Computed properties of MgHg2Cl6 (C2/m)

MgHg2Cl6 was built from MgCd2Cl6 (C2/m) by replacing Cd by Hg.

How was it computed?
r2SCAN+D3(BJ): meta-GGA DFT (our DFT code), gave the structure
HSE06+D3(BJ): hybrid DFT (our DFT code), relaxed for itself
rVV10: plane-wave DFT (our DFT code), relaxed for itself

Computing times, on virtual CPUs of a shared AMD EPYC server
Method | k-points | One run
r2SCAN+D3(BJ) (our DFT code) | 7×4×7 | 1.8 min on 1 CPU
r2SCAN+D3(BJ) (VASP) | 7×4×7 | not given
rVV10 (our DFT code) | 7×4×7 | 61 s on 1 CPU
TASK (GPAW) | 7×4×7 | not given
TASK (VASP) | 7×4×7 | not given
RS-DDH (VASP) | 4×2×4 | not given
HSE06+D3(BJ) (our DFT code) | 4×2×4 | 77 s on 1 CPU
One run is the wall time to compute the 9-atom cell from scratch, at fixed geometry with those k-points, plus any analysis of its bands, orbitals and charges, which differs between methods. One run of RS-DDH (VASP) leaves out the run for its permittivity. Semilocal runs correct the energies, forces and stresses of HSE06+D3(BJ) (our DFT code) for a coarse k-mesh, and a single run's time leaves them out.

Spin-orbit coupling is left out of the properties listed below, though the crystal holds Hg. HSE06+D3(BJ) (our DFT code): In tests on layered crystals, this functional made a layer's own lattice about 1% too small, and put the layers about 3% too close. The HSE06+D3(BJ) k-mesh is coarse, which can put its gap about 0.05 eV off.

Where are the atoms?
Monoclinic, C2/m (No. 12), with a = 16.153 Å, b = 3.787 Å, c = 7.348 Å, β = 99.2°
Mg 2a (0, 0, 0)
Cl 4i (0.1577, 0, 0.075), 4i (0.1664, 0, 0.586), 4i (0.4949, 0, 0.228)
Hg 4i (0.6630, 0, 0.333)

Mg has 6 Cl at 2.52 to 2.54 Å; Hg has 6 Cl at 2.65 to 2.72 Å.

What is known of its stability?
At 0 K, r2SCAN+D3(BJ) finds no imaginary vibration at the zone centre, though HSE06+D3(BJ) finds almost no stiffness against one strain.

What does the calculation predict?
Property | r2SCAN+D3(BJ) | HSE06+D3(BJ) | rVV10
Band gap (eV) | 2.77 | 3.61 | 1.95
Formation energy (eV/atom) | −1.263 | −1.198 | −1.171
Volume per atom (Å³) | 24.65 | 24.06 | 25.11
Bulk modulus (GPa) | n/a | n/a | 24
Harmonic-mean electron mass (m_e) | 0.457 | 0.423 | 0.376
Shear modulus (GPa) | n/a | n/a | 8

In r2SCAN+D3(BJ) the gap is indirect; the valence edge is mainly Cl p; the conduction edge is mainly Hg s and Cl p. Local-orbital PBEsol+D3(BJ) in the program GPAW disagrees on the harmonic-mean electron mass, giving 1.044 m_e. TASK in the program VASP disagrees on the harmonic-mean electron mass, giving 0.686 m_e.